Crystal record: FeNiSi (Pnma)

The starting structure is Materials Project mp-1103705.

VASP relaxed the atoms and the lattice in PBE, with PBE PAW potentials (Si, Fe_pv, Ni_pv), a 520 eV cutoff, Gaussian smearing of 0.1 eV and 5×7×4 k-points along the computed cell's own vectors. The spins are collinear and spin–orbit coupling is left out, so no moment has an orbital part. An atom's moment is the part within a sphere round it, so the atoms' moments needn't add up to the cell's. In a test, such moments on V to Ni lay typically 0.2 to 0.4 μB from measured ordered moments. In a test, a search of spin orders like the one below ended with antiparallel spins for three in four known antiferromagnets, and with parallel ones for seven in eight ferromagnets.

Computing times, on virtual CPUs of a shared Intel Xeon server
Method | k-points | Work | Runs | Total CPU time
PBE (VASP) | 5×7×4 | 1 cell of 12 atoms, relaxed | 7 | 2.9 h
A total includes any relaxation, mostly from another method's geometry, and further runs for band edges, spin states, other properties or references, whose cells and meshes can differ.

The PBE formation energy is against the pure elements, each relaxed by the same method, and has no fitted corrections. In a test on known compounds, such values lay typically 0.05 eV per atom from measured enthalpies, and over 0.18 in one case of ten. It doesn't show whether the crystal is stable against other compounds.

The crystal is orthorhombic, Pnma (No. 62), with a = 5.489 Å, b = 3.619 Å, c = 6.850 Å. These and the sites are of the conventional cell, and the computed one has 12 atoms.

Element | Site | Position | Spin moment in PBE (μB)
Si | 4c | 0.2407, 1/4, 0.3757 | −0.05
Fe | 4c | 0.0350, 1/4, 0.6808 | 1.78
Ni | 4c | 0.1482, 1/4, 0.0574 | 0.14

Property | Method and value
Net spin moment of the 12-atom cell | PBE gives 7.09 μB
Formation energy | PBE gives −0.422 eV/atom
Volume | PBE gives 11.34 Å³ per atom

In PBE the state given has parallel spins, and no gap or one of under 0.1 eV. Its spins started with sizes of 3 μB on Fe and 1.5 μB on Ni. The crystal was first relaxed from a start with parallel spins, and two other patterns of signs were then tried at that geometry. The first state is the one given. The nearest other had antiparallel spins that cancel, and lay 57 meV per atom of Fe above it. An order that wasn't tried may lie lower. The relaxation kept the symmetry of the atoms and their starting spins. Any distortions of under 0.02 Å were then averaged out.